Computed properties of RuAu3 (P-6m2)

RuAu3 was modelled from RuRh3 (P-6m2) by replacing Rh by Au.

Method
PBEsol: plane-wave DFT (our DFT code), gave the structure
HSE06: hybrid DFT (our DFT code), at the PBEsol geometry
SevenNet-0: machine-learned potential, relaxed for itself
r2SCAN: meta-GGA DFT (Quantum ESPRESSO), at the PBEsol geometry

Computing times, on virtual CPUs of a shared AMD EPYC server
Method | k-points | One run
PBEsol (our DFT code) | 17×17×5 | 63 s on 1 CPU
r2SCAN (Quantum ESPRESSO) | 17×17×5 | not given
HSE06 (our DFT code) | 14×14×4 | 2.2 min on 8 CPUs
HISS (our DFT code) | 14×14×4 | 2.6 min on 8 CPUs
SevenNet-0 | n/a | under 1 s on 1 CPU
PBEsol+DMFT (w2dynamics) | 26×26×6 | not given
One run is the wall time to compute the 4-atom cell from scratch, at fixed geometry with those k-points, plus any analysis of its bands, orbitals and charges, which differs between methods. DMFT's k-points and times are for primitive cells, which can have fewer atoms, and one run covers its bands and all the iterations of its loop.

PBEsol: This metal's shear constants change too much with the k-mesh or smearing to give. HSE06 tends to make a metal's bands too wide and its moments too large, so a GGA is often nearer to measurement. The density of states is a broadened average over interpolated bands, and can be 20% or more from the value at the Fermi level itself. The spins were started parallel, and another order may lie lower. A review of the runs doubts the spin moment per atom and density of states from r2SCAN (Quantum ESPRESSO), as the run may have ended in a false, metastable or unconverged electronic or spin state.

Structure
The crystal is hexagonal (P-6m2). Its primitive cell in extended XYZ format, in Å:
4
Lattice="2.806 0 0 -1.403 2.4301 0 0 0 9.4861" pbc="T T T"
Ru 0 0 0
Au 0 0 4.743
Au 0 1.62 2.28
Au 0 1.62 7.206

Properties
Property | PBEsol | HSE06 | SevenNet-0 | r2SCAN
Formation energy (eV/atom) | 0.277 | n/a | 0.275 | n/a
Spin moment per atom (μB) | 0.27 | 0.50 | n/a | 0.00
Volume per atom (Å³) | 16.17 | n/a | 16.62 | n/a
Bulk modulus (GPa) | 196 | n/a | 112 | n/a
Density of states at E_F (states/eV per atom) | 0.81 | 0.41 | n/a | 1.12
Highest phonon at Γ (cm⁻¹) | 195 | n/a | 289 | n/a

It has no band gap in PBEsol, and the states at the Fermi level are mainly Ru d. It has none in HSE06 or HISS either. Dynamical mean-field theory (PBEsol+DMFT in w2dynamics; U = 4.7 eV and J = 0.62 eV on Ru d) describes the paramagnet at 600 K. Such results depend on U and J. The paramagnet is a metal whose quasiparticles are damped, so its mass enhancement is rough. It has a mass enhancement of 1.6 and unscreened d moments of up to 0.7 μB.

Stability
At 0 K, PBEsol finds no imaginary vibration at the zone centre, though SevenNet-0 finds it unstable, with imaginary vibration in a supercell of 64 atoms (down to 86i cm⁻¹). In PBEsol it is unstable against its elements.